Relaxed structures: ReMoO6

Shear strain was applied to ReMoO6 between [001] and [010]. The strain is the decrease of the right angle between them, in hundredths of a radian. Indices refer to the conventional cell of the ordered crystal (P21/m). On the tetragonal axes of the simpler crystal in which Mo and Re aren't told apart, [001] is of the type <101> and [010] is of the type <100>. Only the atoms relaxed in the strained cells.

ReMoO6 (P21/m), +2.25% shear strain between [001] and [010], relaxed in PBE (VASP):
{"group": "P-1", "cell": {"a": 5.364, "b": 6.602, "c": 6.603, "alpha": 71.34, "beta": 88.71, "gamma": 89.59}, "sites": [["Mo", "2i", 0.2505, 0.356, 0.8976], ["O", "1b", 0, 0, 0.5], ["O", "1c", 0, 0.5, 0], ["O", "1e", 0.5, 0.5, 0], ["O", "1f", 0.5, 0, 0.5], ["O", "2i", 0.0043, 0.7521, 0.2512], ["O", "2i", 0.249, 0.6233, 0.6266], ["O", "2i", 0.2501, 0.1204, 0.1307], ["O", "2i", 0.4999, 0.2479, 0.7486], ["Re", "2i", 0.2495, 0.8565, 0.3913]]}

ReMoO6 (P21/m), +4.5% shear strain between [001] and [010], relaxed in PBE (VASP):
{"group": "P-1", "cell": {"a": 5.365, "b": 6.602, "c": 6.604, "alpha": 71.34, "beta": 87.42, "gamma": 89.18}, "sites": [["Mo", "2i", 0.2512, 0.3556, 0.8985], ["O", "1b", 0, 0, 0.5], ["O", "1c", 0, 0.5, 0], ["O", "1e", 0.5, 0.5, 0], ["O", "1f", 0.5, 0, 0.5], ["O", "2i", 0.007, 0.7521, 0.2515], ["O", "2i", 0.248, 0.623, 0.6273], ["O", "2i", 0.2502, 0.1202, 0.1309], ["O", "2i", 0.4976, 0.2481, 0.7479], ["Re", "2i", 0.2489, 0.8556, 0.392]]}

ReMoO6 (P21/m), +6.75% shear strain between [001] and [010], relaxed in PBE (VASP):
{"group": "P-1", "cell": {"a": 5.367, "b": 6.602, "c": 6.606, "alpha": 71.33, "beta": 86.13, "gamma": 88.76}, "sites": [["Mo", "2i", 0.2522, 0.3552, 0.9001], ["O", "1b", 0, 0, 0.5], ["O", "1c", 0, 0.5, 0], ["O", "1e", 0.5, 0.5, 0], ["O", "1f", 0.5, 0, 0.5], ["O", "2i", 0.0106, 0.7519, 0.2522], ["O", "2i", 0.247, 0.6223, 0.6287], ["O", "2i", 0.2508, 0.1199, 0.1312], ["O", "2i", 0.4948, 0.2484, 0.7466], ["Re", "2i", 0.2483, 0.8542, 0.3932]]}
